CsKCr2F8 (P4/nmm)

The starting structure is that of CsMnF4 (P4/n), with Mn replaced by Cr, and the Cs on one of its sites replaced by K.

VASP relaxed the atoms and the lattice in PBE+U, with PBE PAW potentials (F, K_sv, Cr_pv, Cs_sv), a 520 eV cutoff, Gaussian smearing of 0.05 eV, U = 3.7 eV on Cr d and 3×3×4 k-points along the computed cell's own vectors. r2SCAN was run once at that geometry, with no U, from the same starting spins. Its potential for Cr has the 3p shell in the core. The spins are collinear and spin–orbit coupling is left out, so no moment has an orbital part. An atom's moment is the part within a sphere round it, so the atoms' moments needn't add up to the cell's. In a test, such moments on V to Ni lay typically 0.2 to 0.4 μB from measured ordered moments. In a test, a search of spin orders like the one below ended with antiparallel spins for three in four known antiferromagnets, and with parallel ones for seven in eight ferromagnets.

Computing times, on virtual CPUs of a shared server
Method | k-points | Work | Runs | Total CPU time
PBE+U (VASP) | 3×3×4 | 1 cell of 24 atoms, relaxed | 6 | 3 h
r2SCAN (VASP) | 3×3×4 | 1 cell of 24 atoms, fixed geometry | 1 | 52 min
A total includes any relaxation, mostly from another method's geometry, and further runs for band edges, spin states, other properties or references, whose cells and meshes can differ.

The PBE+U formation energy is against the pure elements, each relaxed by the same method but with no U on Cr. It includes the fitted corrections of Wang et al. (2021) that the Materials Project uses: −0.462 eV for each F and −1.999 eV for each Cr. In a test on known compounds, such values lay typically 0.05 eV per atom from measured enthalpies, and over 0.18 in one case of ten. It doesn't show whether the crystal is stable against other compounds.

The crystal is tetragonal (P4/nmm). Its 24-atom cell in JSON:
{"lattice_angstrom": [[7.7346, 0.0, 0.0], [0.0, 7.7346, 0.0], [0.0, 0.0, 6.4563]], "species": ["F", "F", "F", "F", "F", "F", "F", "F", "F", "F", "F", "F", "F", "F", "F", "F", "K", "K", "Cr", "Cr", "Cr", "Cr", "Cs", "Cs"], "fractional": [[0.5, 0.7453, 0.9302], [0.7052, 0.7948, 0.2851], [0.0, 0.2453, 0.0698], [0.7948, 0.2948, 0.7149], [0.7547, 0.0, 0.9302], [0.2948, 0.2052, 0.2851], [0.7052, 0.2052, 0.2851], [0.0, 0.7547, 0.0698], [0.5, 0.2547, 0.9302], [0.2453, 0.0, 0.9302], [0.7948, 0.7052, 0.7149], [0.2052, 0.7052, 0.7149], [0.2948, 0.7948, 0.2851], [0.7453, 0.5, 0.0698], [0.2547, 0.5, 0.0698], [0.2052, 0.2948, 0.7149], [0.5, 0.0, 0.5135], [0.0, 0.5, 0.4865], [0.75, 0.25, 0.0], [0.25, 0.75, 0.0], [0.25, 0.25, 0.0], [0.75, 0.75, 0.0], [0.5, 0.5, 0.5], [0.0, 0.0, 0.5]]}

Spin moments in μB, in the same order of atoms:
PBE+U: 0.00 −0.01 0.00 0.01 0.00 −0.01 0.01 0.00 0.00 0.00 −0.01 0.01 0.01 0.00 0.00 −0.01 0.00 0.00 2.90 2.90 −2.90 −2.90 0.00 0.00
r2SCAN: 0.00 −0.03 0.00 0.03 0.00 −0.03 0.03 0.00 0.00 0.00 −0.03 0.03 0.03 0.00 0.00 −0.03 0.00 0.00 2.85 2.85 −2.85 −2.85 0.00 0.00

Property | Method and value
Net spin moment of the 24-atom cell | PBE+U gives 0.00 μB, r2SCAN gives 0.00 μB
Formation energy | PBE+U gives −3.102 eV/atom
Volume | PBE+U gives 16.09 Å³ per atom

In PBE+U the state given has antiparallel spins that cancel, and a gap at the computed k-points. Its spins started with sizes of 4 μB on Cr. The crystal was first relaxed from a start with parallel spins, and two other patterns of signs were then tried at that geometry. The lower lay 8 meV per atom of Cr below the first state, so it was relaxed in its turn and is the one given. The first had parallel spins, with a net moment of 12.00 μB for this cell. So small a difference leaves the true order open. The relaxation kept the symmetry of the atoms and their starting spins. Any distortions of under 0.02 Å were then averaged out. The crystal started in the space group P4/n and ended in P4/nmm. That change may belong to this one state at 0 K, and need not be seen in a sample.